Computed properties of Nb2Rh (Fmmm)

Nb2Rh was built from Nb2Pd (Fmmm) by replacing Pd by Rh.

The geometry is from r2SCAN (our DFT code, 500 eV cutoff) under symmetry constraints. Single-point runs followed with RPA@r2SCAN (VASP). Values from the hybrid HSE06 (our DFT code) and PBEsol (our DFT code) follow a separate relaxation.

Computing times, on virtual CPUs of a shared AMD EPYC server
Method | k-points | One run
r2SCAN (our DFT code) | 12×12×12 | 44 s on 1 CPU
r2SCAN (GPAW) | 12×12×12 | not given
PBEsol (our DFT code) | 12×12×12 | 27 s on 1 CPU
r2SCAN (our DFT code, second run) | 12×12×12 | 25 s on 1 CPU
TM (VASP) | 12×12×12 | not given
HSE06 (our DFT code) | 10×10×10 | 30 s on 4 CPUs
HISS (our DFT code) | 10×10×10 | 37 s on 4 CPUs
RPA@r2SCAN (VASP) | n/a | not given
PBEsol+DMFT (w2dynamics) | 12×12×12 | not given
One run is the wall time to compute the 3-atom cell from scratch, at fixed geometry with those k-points, plus any analysis of its bands, orbitals and charges, which differs between methods. The RPA's time for a cell covers about twenty starts of its program, on the primitive cell and several k-meshes, which count as one run. DMFT's k-points and times are for primitive cells, which can have fewer atoms, and one run covers its bands and all the iterations of its loop.

The RPA's numerical error is about 5 meV per atom in a crystal with a clear gap and 15 in one without, or at times three times that, so it doesn't resolve smaller differences. The Fermi velocity is from interpolated bands, which at times puts it 10 to 20% too low. HSE06 tends to make a metal's bands too wide and its moments too large, so a GGA is often nearer to measurement. The density of states is a broadened average over interpolated bands, and can be 20% or more from the value at the Fermi level itself.

The crystal is orthorhombic (Fmmm). Its primitive cell in extended XYZ format, in Å:
3
Lattice="1.7681 2.206 0 -1.7681 2.206 0 1.7681 0 6.3554" pbc="T T T"
Nb 1.768 2.206 4.338
Nb 0 2.206 2.018
Rh 0 0 0

Property | r2SCAN | HSE06 | PBEsol | RPA@r2SCAN
Formation energy (eV/atom) | −0.261 | −0.322 | −0.233 | −0.236
Volume per atom (Å³) | 16.53 | 16.32 | 16.17 | n/a
Bulk modulus (GPa) | 208 | 215 | 215 | n/a
Density of states at E_F (states/eV per atom) | 0.95 | 0.80 | 0.98 | n/a
Shear modulus (GPa) | 54 | 47 | 57 | n/a
Debye temperature from elasticity (K) | 312 | 291 | 318 | n/a
Highest phonon at Γ (cm⁻¹) | n/a | 216 | 216 | n/a
Mean Fermi velocity (10⁵ m/s) | 4.5 | 5.1 | 4.4 | n/a

It has no band gap in r2SCAN, and the states at the Fermi level are mainly Nb d and Rh d. It has none in HSE06 or HISS either. Dynamical mean-field theory (PBEsol+DMFT in w2dynamics; U = 3 eV and J = 0.48 eV on Nb d; U = 4.5 eV and J = 0.67 eV on Rh d) describes the paramagnet at 600 K. Such results depend on U and J. The paramagnet is a Fermi liquid. It has a mass enhancement of 1.1 and no large unscreened d moment.

At 0 K, PBEsol finds no imaginary vibration at the zone centre.